Relaxed structures: CdZn4S2Se3

In CdZn4S2Se3, every Zn atom was replaced by Be or Mg. Each began in the structure of CdZn4S2Se3, and the atoms and the lattice relaxed within its symmetry.

CdZn4S2Se3 (R3m), relaxed in r2SCAN (our DFT code):
{"group": "R3m", "cell": {"a": 3.992, "c": 49.098}, "sites": [["Cd", "3a", 0, 0, 0.9988], ["S", "3a", 0, 0, 0.6454], ["S", "3a", 0, 0, 0.8506], ["Se", "3a", 0, 0, 0.0526], ["Se", "3a", 0, 0, 0.2479], ["Se", "3a", 0, 0, 0.4527], ["Zn", "3a", 0, 0, 0.1979], ["Zn", "3a", 0, 0, 0.4029], ["Zn", "3a", 0, 0, 0.5981], ["Zn", "3a", 0, 0, 0.8031]]}

CdZn4S2Se3 (R3m), relaxed in LDA (VASP):
{"group": "R3m", "cell": {"a": 3.928, "c": 48.308}, "sites": [["Cd", "3a", 0, 0, 0.0012], ["S", "3a", 0, 0, 0.1493], ["S", "3a", 0, 0, 0.3546], ["Se", "3a", 0, 0, 0.5473], ["Se", "3a", 0, 0, 0.7521], ["Se", "3a", 0, 0, 0.9475], ["Zn", "3a", 0, 0, 0.1969], ["Zn", "3a", 0, 0, 0.4019], ["Zn", "3a", 0, 0, 0.5971], ["Zn", "3a", 0, 0, 0.8022]]}

CdZn4S2Se3 (R3m), relaxed in r2SCAN-L (VASP):
{"group": "R3m", "cell": {"a": 3.998, "c": 49.226}, "sites": [["Cd", "3a", 0, 0, 0.9987], ["S", "3a", 0, 0, 0.6453], ["S", "3a", 0, 0, 0.8506], ["Se", "3a", 0, 0, 0.0526], ["Se", "3a", 0, 0, 0.2479], ["Se", "3a", 0, 0, 0.4527], ["Zn", "3a", 0, 0, 0.198], ["Zn", "3a", 0, 0, 0.4029], ["Zn", "3a", 0, 0, 0.5982], ["Zn", "3a", 0, 0, 0.8031]]}

CdBe4S2Se3 (R3m), relaxed in PBEsol (our DFT code):
{"group": "R3m", "cell": {"a": 3.665, "c": 45.665}, "sites": [["Be", "3a", 0, 0, 0.1956], ["Be", "3a", 0, 0, 0.405], ["Be", "3a", 0, 0, 0.5937], ["Be", "3a", 0, 0, 0.803], ["Cd", "3a", 0, 0, 0.9997], ["S", "3a", 0, 0, 0.1501], ["S", "3a", 0, 0, 0.3599], ["Se", "3a", 0, 0, 0.5454], ["Se", "3a", 0, 0, 0.7546], ["Se", "3a", 0, 0, 0.943]]}

CdBe4S2Se3 (R3m), relaxed in LDA (VASP):
{"group": "R3m", "cell": {"a": 3.638, "c": 45.341}, "sites": [["Be", "3a", 0, 0, 0.197], ["Be", "3a", 0, 0, 0.4062], ["Be", "3a", 0, 0, 0.595], ["Be", "3a", 0, 0, 0.8044], ["Cd", "3a", 0, 0, 0.0004], ["S", "3a", 0, 0, 0.6401], ["S", "3a", 0, 0, 0.8499], ["Se", "3a", 0, 0, 0.057], ["Se", "3a", 0, 0, 0.2454], ["Se", "3a", 0, 0, 0.4546]]}

CdMg4S2Se3 (R3m), relaxed in PBEsol (our DFT code):
{"group": "R3m", "cell": {"a": 4.141, "c": 50.654}, "sites": [["Cd", "3a", 0, 0, 0.9981], ["Mg", "3a", 0, 0, 0.1985], ["Mg", "3a", 0, 0, 0.4007], ["Mg", "3a", 0, 0, 0.6002], ["Mg", "3a", 0, 0, 0.8026], ["S", "3a", 0, 0, 0.6484], ["S", "3a", 0, 0, 0.8509], ["Se", "3a", 0, 0, 0.05], ["Se", "3a", 0, 0, 0.2492], ["Se", "3a", 0, 0, 0.4515]]}

CdMg4S2Se3 (R3m), relaxed in LDA (VASP):
{"group": "R3m", "cell": {"a": 4.103, "c": 50.166}, "sites": [["Cd", "3a", 0, 0, 0.0018], ["Mg", "3a", 0, 0, 0.1974], ["Mg", "3a", 0, 0, 0.3999], ["Mg", "3a", 0, 0, 0.5993], ["Mg", "3a", 0, 0, 0.8015], ["S", "3a", 0, 0, 0.1491], ["S", "3a", 0, 0, 0.3517], ["Se", "3a", 0, 0, 0.5485], ["Se", "3a", 0, 0, 0.7508], ["Se", "3a", 0, 0, 0.9499]]}

CdMg4S2Se3 (R3m), relaxed in r2SCAN-L (VASP):
{"group": "R3m", "cell": {"a": 4.14, "c": 50.648}, "sites": [["Cd", "3a", 0, 0, 0.9984], ["Mg", "3a", 0, 0, 0.1983], ["Mg", "3a", 0, 0, 0.4013], ["Mg", "3a", 0, 0, 0.5996], ["Mg", "3a", 0, 0, 0.8026], ["S", "3a", 0, 0, 0.6475], ["S", "3a", 0, 0, 0.8507], ["Se", "3a", 0, 0, 0.0509], ["Se", "3a", 0, 0, 0.2489], ["Se", "3a", 0, 0, 0.4518]]}
